Relaxed structures: SnCu

One point defect at a time was put into SnCu: Sn-on-Cu antisite; O interstitial; H interstitial. The perfect cell has 32 atoms. Its lattice was held, and the atoms relaxed.

A neutral Sn-on-Cu antisite in SnCu (P63/mmc), 32-atom cell, relaxed in PBEsol:
{"group": "P-3m1", "cell": {"a": 8.245, "c": 9.934}, "sites": [["Cu", "1b", 0, 0, 0.5], ["Cu", "2c", 0, 0, 0.2556], ["Cu", "3e", 0, 0.5, 0], ["Cu", "3f", 0, 0.5, 0.5], ["Cu", "6i", 0.0081, 0.504, 0.7466], ["Sn", "1a", 0, 0, 0], ["Sn", "2d", "1/3", "2/3", 0.3811], ["Sn", "2d", "1/3", "2/3", 0.8762], ["Sn", "6i", 0.1665, 0.3329, 0.6237], ["Sn", "6i", 0.1793, 0.3586, 0.1373]]}

A neutral O interstitial in SnCu (P63/mmc), 32-atom cell, relaxed in PBEsol:
33
Lattice="8.2454 0 0 -4.1227 7.1407 0 0 0 9.9345" pbc="T T T"
Sn -0.032 2.301 1.172
Sn 4.085 2.358 1.152
Sn 2.008 5.92 1.228
Sn -2.146 5.963 1.172
Cu 4.049 0.033 2.426
Cu 2.053 3.49 2.426
Cu 6.045 3.49 2.419
Cu 4.051 7.099 2.461
Sn -0.122 4.689 3.322
Sn 1.98 1.143 3.695
Sn 6.131 1.173 3.697
Sn 4.081 4.724 3.697
Cu 4.064 0.028 4.933
Cu 2.056 3.506 4.933
Cu -2.048 3.578 4.897
Cu 4.043 7.095 4.95
O 0.823 5.237 5.054
Sn -0.009 2.357 6.167
Sn 4.142 2.391 6.167
Sn -2.086 5.954 6.167
Sn 2.152 6.002 6.444
Cu 4.088 0.049 7.437
Cu 2.086 3.515 7.437
Cu -2.042 3.581 7.391
Cu 0.088 0.051 7.451
Sn 0.008 4.765 8.618
Sn 2.058 1.188 8.708
Sn 6.17 1.234 8.669
Sn 4.154 4.726 8.669
Cu -2.034 3.586 9.901
Cu 2.036 3.569 9.898
Cu -0.014 7.12 9.898
Cu 4.044 7.095 9.89

A neutral H interstitial in SnCu (P63/mmc), 32-atom cell, relaxed in PBEsol:
33
Lattice="8.2454 0 0 -4.1227 7.1407 0 0 0 9.9345" pbc="T T T"
Cu 0.002 7.07 0
Sn 0.046 2.335 1.215
Sn 4.166 2.316 1.238
Sn -2.068 5.875 1.213
Sn 2.091 5.912 1.238
Cu 6.219 3.505 2.478
Cu 2.154 3.552 2.46
Cu 0.013 7.076 2.464
Cu 4.146 7.096 2.478
Sn 6.198 1.126 3.725
Sn 1.975 1.252 3.725
Sn 0.072 4.546 3.725
Sn 4.192 4.728 3.725
H -0.903 6.548 3.725
Cu 6.219 3.505 4.973
Cu 2.154 3.552 4.99
Cu 0.013 7.076 4.987
Cu 4.146 7.096 4.973
Sn 0.046 2.335 6.236
Sn 4.166 2.316 6.213
Sn -2.068 5.875 6.238
Sn 2.091 5.912 6.213
Cu 2.109 3.525 7.457
Cu 6.215 3.496 7.456
Cu 0.002 7.07 7.451
Cu 4.137 7.097 7.456
Sn 2.082 1.142 8.693
Sn 6.185 1.119 8.693
Sn 0.031 4.694 8.693
Sn 4.165 4.713 8.693
Cu 2.109 3.525 9.928
Cu 6.215 3.496 9.929
Cu 4.137 7.097 9.929
